Relaxed structures: CrRh2

Films of CrRh2 were cut with (001) or (010) faces. Each has the bulk's composition, and bare surfaces. Indices refer to the conventional cell of the ordered crystal (Cmcm). On the hexagonal axes of the simpler crystal in which Cr and Rh aren't told apart, (001) is of the type {0001} and (010) is of the type {10-10}. The in-plane lattice was held at the bulk's, and all atoms relaxed.

CrRh2 (Cmcm), relaxed in PBEsol:
{"group": "Cmcm", "cell": {"a": 2.655, "b": 13.69, "c": 4.209}, "sites": [["Cr", "4c", 0, 0.1113, 0.75], ["Rh", "4c", 0, 0.2248, 0.25], ["Rh", "4c", 0, 0.4445, 0.75]]}

The (001) surface of CrRh2 (Cmcm), 10.5 Å film, relaxed in r2SCAN:
15
Lattice="6.9971 -0.002 0 -0.5078 2.619 0 0 0 21.418" pbc="T T F"
Rh 3.07 0.595 6.416
Rh 0.466 1.449 6.494
Cr 4.987 2.326 6.69
Cr 1.503 0.291 8.532
Rh 6 1.163 8.633
Rh 3.411 2.02 8.562
Rh 3.067 0.595 10.709
Rh 0.532 1.462 10.709
Cr 4.978 2.324 10.709
Rh 6 1.163 12.785
Cr 1.503 0.291 12.886
Rh 3.411 2.02 12.856
Cr 4.987 2.326 14.728
Rh 0.466 1.449 14.924
Rh 3.07 0.595 15.002

The (001) surface of CrRh2 (Cmcm), 10.5 Å film, relaxed in PBEsol:
15
Lattice="6.9725 -0.0001 0 -0.5054 2.6063 0 0 0 21.418" pbc="T T F"
Rh 3.046 0.591 6.451
Rh 0.472 1.444 6.525
Cr 4.974 2.317 6.692
Cr 1.501 0.291 8.554
Rh 5.978 1.159 8.638
Rh 3.416 2.014 8.58
Rh 3.039 0.589 10.709
Rh 0.52 1.453 10.709
Cr 4.959 2.314 10.709
Rh 5.978 1.159 12.78
Rh 3.416 2.014 12.838
Cr 1.501 0.291 12.864
Cr 4.974 2.317 14.726
Rh 0.472 1.444 14.893
Rh 3.046 0.591 14.967

The (010) surface of CrRh2 (Cmcm), 13.7 Å film, relaxed in r2SCAN:
12
Lattice="4.2313 0 0 0 2.6678 0 0 0 25.1712" pbc="T T F"
Rh 3.173 1.334 6.459
Cr 1.058 0 7.315
Rh 3.173 0 8.763
Rh 1.058 1.334 9.503
Cr 3.173 1.334 11.049
Rh 1.058 0 11.822
Rh 3.173 0 13.349
Cr 1.058 1.334 14.122
Rh 3.173 1.334 15.669
Rh 1.058 0 16.408
Cr 3.173 0 17.856
Rh 1.058 1.334 18.713

The (010) surface of CrRh2 (Cmcm), 13.7 Å film, relaxed in PBEsol:
12
Lattice="4.209 0 0 0 2.6548 0 0 0 25.1712" pbc="T T F"
Rh 3.157 1.327 6.492
Cr 1.052 0 7.324
Rh 3.157 0 8.778
Rh 1.052 1.327 9.517
Cr 3.157 1.327 11.056
Rh 1.052 0 11.824
Rh 3.157 0 13.347
Cr 1.052 1.327 14.115
Rh 3.157 1.327 15.654
Rh 1.052 0 16.393
Cr 3.157 0 17.847
Rh 1.052 1.327 18.679
